WMoSTe3 (Imm2)

The starting structure is that of MoTe2 (P6_3/mmc), with 1/2 of the Mo replaced by W and 1/4 of the Te replaced by S in one ordered arrangement.

How was it computed?
Structure relaxed by rev-vdW-DF2 in the program Quantum ESPRESSO. Also run on that structure: the hybrid r2SCAN0 (VASP) and PBEsol (VASP).

Computing times, on virtual CPUs of a shared server
Method | k-points | One run
rev-vdW-DF2 (Quantum ESPRESSO) | 8×8×8 | 7.5 min on 16 CPUs
PBEsol (VASP) | 8×8×8 | not given
r2SCAN (VASP) | 8×8×8 | not given
r2SCAN0 (VASP) | 4×4×4 | not given
One run is the wall time to compute the 12-atom cell from scratch, at fixed geometry with those k-points, plus any analysis of its bands, orbitals and charges, which differs between methods.

The r2SCAN0 k-mesh misses a band edge, which was reached by a step of 0.38 eV along the rev-vdW-DF2 bands. Spin-orbit coupling is left out of the properties listed below, though the crystal holds Te and W. The formation energy's elemental references include the S8 molecule. In PBEsol, the conduction edge lies off the points of symmetry and was only roughly located, which at times puts the electron mass 10% or more off. In PBEsol, the valence edge lies off the points of symmetry and was only roughly located, which at times puts the hole mass 10% or more off.

Where are the atoms?
The crystal is orthorhombic (Imm2). Its primitive cell in POSCAR format:
WMoSTe3
1.0
0 -3.4516 0
-5.9748 0 0
-2.9874 1.7258 -13.851
S Mo Te W
2 2 6 2
Direct
0.945 0.3853 0.89
0.055 0.2753 0.11
0 0.644 0
0.5 0.186 0
0.435 0.8996 0.8699
0.6826 0.987 0.3653
0.8173 0.8488 0.6346
0.565 0.7695 0.1301
0.1827 0.4834 0.3654
0.3174 0.3523 0.6347
0.2503 0.0841 0.5007
0.7497 0.5848 0.4993

What does the calculation predict?
Property | Method and value
Band gap (eV) | rev-vdW-DF2 gives 0.32, r2SCAN0 gives 1.35, PBEsol gives 0.35
Formation energy (eV/atom) | rev-vdW-DF2 gives −0.292
Volume per atom (Å³) | rev-vdW-DF2 gives 23.80
Harmonic-mean electron mass (m_e) | PBEsol gives 0.574
Harmonic-mean hole mass (m_e) | PBEsol gives 0.62

In rev-vdW-DF2 the gap is indirect; the valence edge is mainly W d; the conduction edge is mainly Mo d.